Relaxed structures: Li3In2

Shear strain was applied to Li3In2 between [1-100] and [0001]. The strain is the decrease of the right angle between them, in hundredths of a radian. Only the atoms relaxed in the strained cells.

Li3In2 (R-3m), +1.5% shear strain between [1-100] and [0001], relaxed in PBEsol (our DFT code):
{"group": "C2/m", "cell": {"a": 8.137, "b": 4.698, "c": 5.498, "beta": 118.7}, "sites": [["In", "4i", 0.2068, 0, 0.6218], ["Li", "2a", 0, 0, 0], ["Li", "4i", 0.0954, 0.5, 0.7873]]}

Li3In2 (R-3m), +1.5% shear strain between [1-100] and [0001], relaxed in PBE (GPAW):
{"group": "C2/m", "cell": {"a": 8.24, "b": 4.757, "c": 5.565, "beta": 118.71}, "sites": [["In", "4i", 0.2076, 0, 0.6241], ["Li", "2a", 0, 0, 0], ["Li", "4i", 0.0956, 0.5, 0.7876]]}

Li3In2 (R-3m), +3% shear strain between [1-100] and [0001], relaxed in PBEsol (our DFT code):
{"group": "C2/m", "cell": {"a": 8.137, "b": 4.698, "c": 5.462, "beta": 118.04}, "sites": [["In", "4i", 0.2064, 0, 0.6217], ["Li", "2a", 0, 0, 0], ["Li", "4i", 0.0951, 0.5, 0.7873]]}

Li3In2 (R-3m), +3% shear strain between [1-100] and [0001], relaxed in PBE (GPAW):
{"group": "C2/m", "cell": {"a": 8.241, "b": 4.757, "c": 5.53, "beta": 118.05}, "sites": [["In", "4i", 0.2072, 0, 0.6241], ["Li", "2a", 0, 0, 0], ["Li", "4i", 0.0954, 0.5, 0.7876]]}

Li3In2 (R-3m), +4.5% shear strain between [1-100] and [0001], relaxed in PBEsol (our DFT code):
{"group": "C2/m", "cell": {"a": 8.139, "b": 4.698, "c": 5.427, "beta": 117.38}, "sites": [["In", "4i", 0.206, 0, 0.6217], ["Li", "2a", 0, 0, 0], ["Li", "4i", 0.0949, 0.5, 0.7873]]}

Li3In2 (R-3m), +4.5% shear strain between [1-100] and [0001], relaxed in PBE (GPAW):
{"group": "C2/m", "cell": {"a": 8.242, "b": 4.757, "c": 5.494, "beta": 117.39}, "sites": [["In", "4i", 0.2069, 0, 0.6241], ["Li", "2a", 0, 0, 0], ["Li", "4i", 0.0952, 0.5, 0.7876]]}

Li3In2 (R-3m), +4.5% shear strain between [1-100] and [0001], relaxed in r2SCAN (our DFT code):
{"group": "C2/m", "cell": {"a": 8.21, "b": 4.739, "c": 5.483, "beta": 117.33}, "sites": [["In", "4i", 0.205, 0, 0.6185], ["Li", "2a", 0, 0, 0], ["Li", "4i", 0.0958, 0.5, 0.7884]]}
